Relaxed structures from a DFT study of SiGe (F-43m) with Bi on 6.25% of the Ge sites (1.5×10²¹ cm⁻³); ordered alloy, periodic array of neutral dopants, at the undoped r2SCAN lattice

They can include metastable forms, forms that only their symmetry keeps from distorting, and reference structures, such as a clean host or a free molecule. Many lattices were held, and may come from another functional.

A doped cell (BiGe15Si16), relaxed in r2SCAN on the undoped crystal's lattice:
{"group": "I-43m", "cell": {"a": 11.094}, "sites": [["Bi", "2a", 0, 0, 0], ["Ge", "6b", 0, 0, 0.5], ["Ge", "24g", 0.0012, 0.253, 0.747], ["Si", "8c", 0.1372, 0.1372, 0.1372], ["Si", "24g", 0.1237, 0.1237, 0.6247]]}
